Relaxed structures: In4P2AsSb

One point defect at a time was put into In4P2AsSb: In vacancy (site 2 of 8); P-on-Sb antisite (site 2 of 2); Cu interstitial. The perfect cell has 32 atoms. Its lattice was held, and the atoms relaxed.

A neutral In vacancy (site 2 of 8) in In4P2AsSb (Cm), 32-atom cell, relaxed in r2SCAN:
31
Lattice="0 8.6494 0 0.6661 -4.3247 -7.4605 -14.1748 -2.1623 0.013" pbc="T T T"
P -10.857 -2.159 -7.41
P -10.848 2.157 -7.394
In -3.105 2.157 -6.354
Sb -0.303 2.154 -6.264
In -2.94 -2.151 -6.063
Sb 0.088 -2.168 -5.555
In -6.679 0.001 -5.576
In -6.586 4.33 -5.517
P -4.053 0.033 -5.196
P -3.99 4.295 -5.175
In -10.273 -2.175 -4.882
In -10.242 2.177 -4.857
P -7.685 -2.175 -4.527
P -7.631 2.178 -4.466
As -11.536 4.324 -3.884
As -11.146 -0.001 -3.599
In -13.826 -0.004 -3.524
In -3.042 0.058 -2.795
In -3.001 4.276 -2.782
P -0.514 -0.054 -2.607
P -0.486 4.377 -2.605
In -7.119 -2.173 -2.005
In -7.057 2.174 -1.918
Sb -4.333 6.48 -1.633
Sb -4.232 2.177 -1.391
In -10.791 4.325 -1.171
In -10.543 -0.001 -1.009
As -8.095 4.332 -0.766
As -7.918 -0.01 -0.67
In -14.088 -2.047 -0.107
In -14.089 2.034 -0.106

A neutral In vacancy (site 2 of 8) in In4P2AsSb (Cm), 32-atom cell, relaxed in PBEsol:
31
Lattice="0 8.6124 0 0.6602 -4.3062 -7.4297 -14.1021 -2.1531 0.0081" pbc="T T T"
P -10.824 -2.162 -7.34
P -10.813 2.157 -7.325
In -3.096 2.149 -6.347
Sb -0.301 2.138 -6.28
In -2.896 -2.133 -6.093
In -6.641 0.004 -5.544
In -6.558 4.317 -5.502
Sb 0.022 -2.175 -5.36
P -4.031 0.026 -5.208
P -3.973 4.29 -5.203
In -10.225 -2.189 -4.821
In -10.192 2.191 -4.8
P -7.643 -2.162 -4.506
P -7.593 2.175 -4.454
As -11.455 4.303 -3.769
As -11.084 -0.001 -3.572
In -13.752 -0.013 -3.548
In -3.013 0.056 -2.831
In -2.989 4.259 -2.829
P -0.485 -0.092 -2.652
P -0.469 4.385 -2.674
In -7.083 -2.166 -1.997
In -7.021 2.174 -1.925
Sb -4.299 6.453 -1.652
Sb -4.207 2.166 -1.429
In -10.722 4.306 -1.122
In -10.502 -0.002 -0.982
As -7.876 -0.004 -0.675
As -8.039 4.314 -0.736
In -14.04 -1.983 -0.117
In -14.044 1.973 -0.134

A neutral P-on-Sb antisite (site 2 of 2) in In4P2AsSb (Cm), 32-atom cell, relaxed in r2SCAN:
32
Lattice="0 8.6494 0 0.6661 -4.3247 -7.4605 -14.1748 -2.1623 0.013" pbc="T T T"
P -10.907 -2.137 -7.226
P -10.917 2.137 -7.233
In -3.143 -2.163 -6.398
In -2.917 2.163 -6.402
Sb -0.351 -2.163 -6.28
P -0.315 2.162 -6.266
In -6.557 0.02 -5.508
In -6.575 4.306 -5.52
P -3.96 0.034 -5.319
P -3.972 4.291 -5.325
In -10.177 -2.16 -4.728
In -10.214 2.161 -4.733
P -7.584 -2.159 -4.474
P -7.636 2.16 -4.48
In -13.792 -0.001 -3.732
In -13.747 4.325 -3.602
As -11.153 -0.003 -3.495
As -11.105 4.329 -3.464
In -3.104 -0.007 -2.9
In -3.116 4.33 -2.901
P -0.547 0 -2.583
P -0.551 4.325 -2.582
In -7.118 2.152 -1.953
In -7.098 -2.153 -1.932
Sb -4.328 2.157 -1.67
Sb -4.294 6.491 -1.636
In -10.654 -0.001 -0.862
In -10.561 4.326 -0.851
As -8.005 0.001 -0.648
As -7.935 4.324 -0.642
In -14.154 2.276 -0.035
In -14.159 6.372 -0.038

A neutral P-on-Sb antisite (site 2 of 2) in In4P2AsSb (Cm), 32-atom cell, relaxed in PBEsol:
32
Lattice="0 8.6124 0 0.6602 -4.3062 -7.4297 -14.1021 -2.1531 0.0081" pbc="T T T"
P -10.856 -2.127 -7.2
P -10.866 2.127 -7.208
In -3.131 -2.154 -6.369
In -2.902 2.154 -6.374
Sb -0.352 -2.153 -6.254
P -0.317 2.153 -6.24
In -6.523 0.021 -5.483
In -6.541 4.287 -5.495
P -3.94 0.036 -5.298
P -3.953 4.271 -5.303
In -10.126 -2.15 -4.717
In -10.164 2.15 -4.722
P -7.545 -2.15 -4.463
P -7.6 2.151 -4.469
In -13.721 0 -3.722
In -13.675 4.307 -3.592
As -11.093 -0.004 -3.482
As -11.043 4.311 -3.451
In -3.079 -0.011 -2.895
In -3.093 4.315 -2.895
P -0.54 0.001 -2.572
P -0.545 4.306 -2.571
In -7.094 2.142 -1.955
In -7.075 -2.143 -1.932
Sb -4.313 2.147 -1.664
Sb -4.282 6.464 -1.627
In -10.605 0 -0.859
In -10.506 4.307 -0.846
As -7.964 0.001 -0.643
As -7.887 4.304 -0.637
In -14.083 2.269 -0.04
In -14.088 6.343 -0.043

A neutral Cu interstitial in In4P2AsSb (Cm), 32-atom cell, relaxed in r2SCAN:
33
Lattice="0 8.6494 0 0.6661 -4.3247 -7.4605 -14.1748 -2.1623 0.013" pbc="T T T"
P -10.831 -2.159 -7.256
P -10.841 2.159 -7.28
In -3.264 -2.288 -6.481
In -3.263 2.289 -6.475
Sb -0.376 -2.231 -6.32
Sb -0.377 2.23 -6.312
Cu -1.768 -0.001 -6.101
In -6.636 -0.002 -5.609
In -6.655 4.326 -5.526
P -3.991 -0.001 -5.382
P -4.072 4.326 -5.209
In -10.21 -2.152 -4.752
In -10.217 2.152 -4.769
P -7.635 -2.144 -4.532
P -7.639 2.144 -4.543
In -13.706 0.03 -3.641
In -13.698 4.295 -3.65
As -11.091 0.005 -3.487
As -11.082 4.321 -3.505
In -3.102 -0.002 -2.961
In -3.064 4.327 -2.828
P -0.541 -0.003 -2.733
P -0.516 4.328 -2.591
In -7.155 -2.144 -2.017
In -7.156 2.144 -2.027
Sb -4.355 2.14 -1.749
Sb -4.355 6.51 -1.742
In -10.555 0.005 -0.881
In -10.564 4.32 -0.896
As -7.929 0.003 -0.676
As -7.935 4.322 -0.735
In -14.023 -2.167 -0.286
In -14.031 2.164 -0.11

A neutral Cu interstitial in In4P2AsSb (Cm), 32-atom cell, relaxed in PBEsol:
33
Lattice="0 8.6124 0 0.6602 -4.3062 -7.4297 -14.1021 -2.1531 0.0081" pbc="T T T"
P -10.789 2.149 -7.255
P -10.791 -2.149 -7.224
In -3.26 -2.283 -6.459
In -3.259 2.284 -6.45
Sb -0.389 -2.243 -6.294
Sb -0.391 2.239 -6.285
Cu -1.748 -0.002 -6.069
In -6.595 -0.003 -5.588
In -6.615 4.309 -5.497
P -3.967 -0.001 -5.368
P -4.05 4.309 -5.167
In -10.167 2.142 -4.757
In -10.161 -2.141 -4.738
P -7.598 -2.133 -4.522
P -7.602 2.133 -4.535
In -13.631 0.038 -3.633
In -13.621 4.268 -3.645
As -11.026 0.006 -3.469
As -11.014 4.302 -3.49
In -3.08 -0.003 -2.961
In -3.04 4.311 -2.799
P -0.533 -0.004 -2.749
P -0.508 4.311 -2.571
In -7.129 -2.133 -2.017
In -7.125 2.132 -2.031
Sb -4.336 2.126 -1.75
Sb -4.34 6.489 -1.74
In -10.502 0.009 -0.87
In -10.512 4.298 -0.886
As -7.882 0.005 -0.669
As -7.889 4.301 -0.734
In -13.95 -2.159 -0.316
In -13.979 2.154 -0.097
